Computed properties of AgScGa (P63/mmc)

AgScGa was derived from MgScGa (P63/mmc) by replacing Mg by Ag.

How was it computed?
The geometry is from r2SCAN (our DFT code, 500 eV cutoff) under symmetry constraints. Values from the hybrid HSE06 (our DFT code), PBEsol (our DFT code) and the machine-learned potential PET-OMat-S follow a separate relaxation.

Computing times, on virtual CPUs of a shared Intel Xeon server
Method | k-points | One run
r2SCAN (our DFT code) | 9×9×7 | 44 s on 1 CPU
r2SCAN (VASP) | 9×9×7 | not given
PBEsol (our DFT code) | 9×9×7 | 29 s on 1 CPU
r2SCAN+D3(BJ)-ATM (our DFT code) | 9×9×7 | 72 s on 2 CPUs
HSE06 (our DFT code) | 7×7×6 | 55 s on 4 CPUs
PET-OMat-S | n/a | under 1 s on 1 CPU
One run is the wall time to compute the 6-atom cell from scratch, at fixed geometry with those k-points, plus any analysis of its bands, orbitals and charges, which differs between methods.

A machine-learned potential finds that this structure, once disturbed, distorts and gains at least 27 meV per atom. HSE06 tends to make a metal's bands too wide and its moments too large, so a GGA is often nearer to measurement. The density of states is a broadened average over interpolated bands, and can be 20% or more from the value at the Fermi level itself.

Where are the atoms?
The crystal is hexagonal, P63/mmc (No. 194), with a = 4.746 Å, c = 5.644 Å. Its sites are Ag 2a (0, 0, 0); Sc 2c (1/3, 2/3, 1/4); Ga 2d (2/3, 1/3, 1/4).

What does the calculation predict?
Property | Method and value
Formation energy (eV/atom) | r2SCAN gives −0.366, HSE06 gives −0.361, PBEsol gives −0.385, PET-OMat-S gives −0.355
Volume per atom (Å³) | r2SCAN gives 18.35, HSE06 gives 18.67, PBEsol gives 17.79, PET-OMat-S gives 18.69
Density of states at E_F (states/eV per atom) | r2SCAN gives 0.61, HSE06 gives 0.48, PBEsol gives 0.64
Highest phonon at Γ (cm⁻¹) | PBEsol gives 250, PET-OMat-S gives 230

It has no band gap in r2SCAN. It has none in HSE06 either.

What is known of its stability?
At 0 K, PBEsol finds it unstable, with imaginary vibration at the zone centre (down to 36i cm⁻¹).